Crystal record: RbNa3Br4 (Pm-3m)

RbNa3Br4 was modelled from NaBr (Fm-3m) by replacing 25% of the Na by Rb in an ordered pattern.

We optimised the atoms and lattice with plane-wave PBEsol in VASP, keeping the symmetry. We then ran the hybrid HSE06@PBE (GPAW) and r2SCAN+D3(BJ) (VASP) on the result. For comparison we relaxed it with the machine-learned potential PET-OMAD-S.

Computing times, on virtual CPUs of a shared server
Method | k-points | One run
PBEsol (VASP) | 5×5×5 | not given
r2SCAN+D3(BJ) (VASP) | 5×5×5 | not given
HSE06@PBE (GPAW) | 3×3×3 | 44 s on 2 CPUs
PET-OMAD-S | n/a | under 1 s on 1 CPU
One run is the wall time to compute the 8-atom cell from scratch, at fixed geometry with those k-points, plus any analysis of its bands, orbitals and charges, which differs between methods.

The formation energy's elemental references include the Br2 molecule.

Property | Method and value
Band gap (eV) | PBEsol gives 3.66, HSE06@PBE gives 4.87, r2SCAN+D3(BJ) gives 4.52
Formation energy (eV/atom) | PBEsol gives −1.651, PET-OMAD-S gives −1.639
Volume per atom (Å³) | PBEsol gives 30.67, PET-OMAD-S gives 30.87
Mean static permittivity | PBEsol gives 12.7
Bulk modulus (GPa) | PBEsol gives 19, PET-OMAD-S gives 19
Harmonic-mean electron mass (m_e) | PBEsol gives 0.340
Harmonic-mean hole mass (m_e) | PBEsol gives 1.02

In PBEsol the gap is direct in this ordered cell; the valence edge is mainly Br p; the conduction edge is mainly Na s and Br s.

At 0 K, PBEsol finds no imaginary vibration at the zone centre, though LDA in the program Quantum ESPRESSO finds a vibration that is very soft or unstable. Its PBEsol energy of mixing from NaBr and RbBr in the Fm-3m structure is +70 meV/atom.

The crystal is cubic, Pm-3m (No. 221), with a = 6.260 Å. Its sites are Rb 1a (0, 0, 0); Na 3c (0, 1/2, 1/2); Br 1b (1/2, 1/2, 1/2), 3d (0, 0, 1/2). Rb has 6 Br at 3.13 Å; Na has 6 Br at 3.13 Å.